Orthorhombic Ru3NiSi8 from first principles

This crystal was built from Co3NiSi8 (Pmmm; itself made from CoSi2 by substitution) by replacing Co by Ru.

How was it computed?
VASP relaxed the cell in PBEsol, with PBE PAW potentials (Si, Ni, Ru_pv), a 450 eV cutoff, Gaussian smearing of 0.1 eV. That geometry also served for LAK (VASP). A copy was also relaxed with the machine-learned potential MACE-MPA-0.

Computing times, on virtual CPUs of a shared server
Method | k-points | One run
PBEsol (VASP) | 9×6×5 | 5 min on 2 CPUs
LAK (VASP) | 9×6×5 | 4.3 min on 12 CPUs
MACE-MPA-0 | n/a | under 1 s on 1 CPU
One run is the wall time to compute the 12-atom cell from scratch, at fixed geometry with those k-points, plus any analysis of its bands, orbitals and charges, which differs between methods.

A machine-learned potential finds that this structure, once disturbed, distorts and gains at least 33 meV per atom. The density of states is a broadened average over interpolated bands, and can be 20% or more from the value at the Fermi level itself. The properties listed below are for a state with no moment on Ni.

Where are the atoms?
The crystal is orthorhombic (Pmmm). Its primitive cell in fractional coordinates:
a, b, c = 3.755, 5.977, 7.593 Å; α, β, γ = 90°, 90°, 90°
Si 0 0.7119 0.5
Si 0 0.2244 0
Si 0 0.7756 0
Si 0 0.2881 0.5
Si 0.5 0.2608 0.2529
Si 0.5 0.7392 0.7471
Si 0.5 0.2608 0.7471
Si 0.5 0.7392 0.2529
Ru 0 0 0.7176
Ru 0 0 0.2824
Ru 0.5 0.5 0
Ni 0.5 0.5 0.5

What is known of its stability?
At 0 K, MACE-MPA-0 finds it unstable, with imaginary vibration in a supercell of 48 atoms (down to 134i cm⁻¹).

What does the calculation predict?
Property | Method and value
Formation energy (eV/atom) | PBEsol gives −0.406, MACE-MPA-0 gives −0.360
Volume per atom (Å³) | PBEsol gives 14.20, MACE-MPA-0 gives 14.54
Bulk modulus (GPa) | MACE-MPA-0 gives 170
Density of states within 0.4 eV of E_F (states/eV per atom) | PBEsol gives 0.39, LAK gives 0.35

It has no band gap in PBEsol.